Crystal record: Pb2Hg3SSe4 (R3m)

This crystal was derived from Mg2Cd3SSe4 (R3m; itself made from CdSe by substitution) by replacing Cd by Hg, then replacing Mg by Pb.

Method
r2SCAN: meta-GGA DFT (VASP), gave the structure
HSE06: hybrid DFT (VASP), at the r2SCAN geometry
PBEsol: plane-wave DFT (VASP), relaxed for itself

Computing times, on virtual CPUs of a shared Intel Xeon server
Method | k-points | One run
r2SCAN (VASP) | 6×6×2 | 3.8 min on 6 CPUs
PBEsol (VASP) | 6×6×2 | 2.9 min on 1 CPU
HSE12s (VASP) | 4×4×1 | 2.7 min on 12 CPUs
HSE06 (VASP) | 4×4×1 | 2.1 min on 12 CPUs
One run is the wall time to compute the 10-atom cell from scratch, at fixed geometry with those k-points, plus any analysis of its bands, orbitals and charges, which differs between methods.

An atom moved by 1.2 Å as the cell relaxed, so its bonds may not be those that it was built with. The cell's proportions changed by 32% as it relaxed. Spin-orbit coupling is left out of the properties listed below, though the crystal holds Hg and Pb. The formation energy's elemental references include the S8 molecule.

Structure
The crystal is trigonal (R3m). Its primitive cell in extended XYZ format, in Å:
10
Lattice="2.1674 3.7202 0.5024 -2.1674 3.7202 0.5024 0 0.0545 18.2952" pbc="T T T"
Pb 0 6.268 1.271
Pb 0 5.315 8.326
S 0 3.009 6.702
Se 0 4.039 17.774
Se 0 2.041 13.874
Se 0 0.058 9.854
Se 0 1.012 2.791
Hg 0 4.395 15.137
Hg 0 2.395 11.253
Hg 0 3.348 4.19

Properties
Property | r2SCAN | HSE06 | PBEsol
Band gap (eV) | 0.65 | 1.00 | 0.34
Formation energy (eV/atom) | −0.384 | n/a | −0.299
Volume per atom (Å³) | 29.49 | n/a | 28.60
Harmonic-mean electron mass (m_e) | 0.199 | n/a | 0.162
Harmonic-mean hole mass (m_e) | 0.67 | n/a | 0.60

In r2SCAN the gap is indirect; the valence edge is mainly Se p. mBJ in the program VASP has no result, as it failed a test of convergence.

Stability
At 0 K, the machine-learned potential MACE-MPA-0 finds no imaginary vibration in a supercell of 40 atoms.